Computed properties of BiSb3S6 (P21/m)

The starting structure is a calculated one from the Alexandria database (agm003578341).

How was it computed?
We optimised the atoms and lattice with plane-wave HSE06 in our DFT code, keeping the symmetry. For comparison we relaxed it with r2SCAN (our DFT code) and the machine-learned potential PET-OMat-S.

Computing times, on virtual CPUs of a shared AMD EPYC server
Method | k-points | One run
HSE06 (our DFT code) | 2×6×2 | 1.8 min on 4 CPUs
HSE06 (VASP) | 1×3×1 | not given
r2SCAN (our DFT code) | 2×6×2 | 66 s on 2 CPUs
r2SCAN+SOC (our DFT code) | 2×6×2 | 64 s on 6 CPUs
TASK (GPAW) | 2×6×2 | not given
HSEsol (our DFT code) | 1×3×1 | 63 s on 1 CPU
PET-OMat-S | n/a | under 1 s on 1 CPU
One run is the wall time to compute the 20-atom cell from scratch, at fixed geometry with those k-points, plus any analysis of its bands, orbitals and charges, which differs between methods. Semilocal runs correct the energies, forces and stresses of HSE06 (VASP) and HSEsol (our DFT code) for a coarse k-mesh, and a single run's time leaves them out.

The formation energy's elemental references include the S8 molecule.

Where are the atoms?
The crystal is monoclinic (P21/m). Its primitive cell in POSCAR format:
BiSb3S6
1.0
11.5018 0 0.2087
0 3.8657 0
-2.6611 0 11.6848
S Sb Bi
12 6 2
Direct
0.1261 0.75 0.4397
0.8739 0.25 0.5603
0.2645 0.75 0.8049
0.7355 0.25 0.1951
0.6209 0.75 0.4478
0.3791 0.25 0.5522
0.6152 0.75 0.9547
0.3848 0.25 0.0453
0.7826 0.75 0.779
0.2174 0.25 0.221
0.9605 0.75 0.1089
0.0395 0.25 0.8911
0.3407 0.75 0.413
0.6593 0.25 0.587
0.5876 0.75 0.1497
0.4124 0.25 0.8503
0.9595 0.75 0.7021
0.0405 0.25 0.2979
0.1784 0.75 0.0157
0.8216 0.25 0.9843

What does the calculation predict?
Property | Method and value
Formation energy (eV/atom) | HSE06 gives −0.270, r2SCAN gives −0.335, PET-OMat-S gives −0.268
Bulk modulus (GPa) | PET-OMat-S gives 22
Shear modulus (GPa) | PET-OMat-S gives 14

What has been measured?
A sample of this composition has been made, with a cell that fits Pnma (Kun et al., 2019).

What is known of its stability?
At 0 K, PBEsol in our DFT code finds no imaginary vibration at the zone centre, though PET-OMat-S finds a vibration that is very soft or unstable.